Relaxed structures: FePt2Ni

The amount of Co in FePt2Ni was varied, by putting it in place of one Fe atom in cells of 32 and 16 atoms. In each cell the atoms and the lattice relaxed.

Co substituting for Fe in FePt2Ni (P4/mmm), 12.5% Co, spin-polarized, relaxed in PBEsol:
{"group": "I4/mmm", "cell": {"a": 7.622, "c": 14.496}, "sites": [["Co", "2a", 0, 0, 0], ["Fe", "2b", 0, 0, 0.5], ["Fe", "4c", 0, 0.5, 0], ["Fe", "4d", 0, 0.5, 0.25], ["Fe", "4e", 0, 0, 0.2499], ["Ni", "8f", 0.25, 0.25, 0.25], ["Ni", "8h", 0.2492, 0.2492, 0], ["Pt", "16n", 0, 0.2497, 0.3752], ["Pt", "16n", 0, 0.25, 0.125]]}

Co substituting for Fe in FePt2Ni (P4/mmm), 25% Co, spin-polarized, relaxed in PBEsol:
{"group": "I4/mmm", "cell": {"a": 7.621, "c": 7.229}, "sites": [["Co", "2a", 0, 0, 0], ["Fe", "2b", 0, 0, 0.5], ["Fe", "4c", 0, 0.5, 0], ["Ni", "8h", 0.2497, 0.2497, 0], ["Pt", "16n", 0, 0.2497, 0.2495]]}
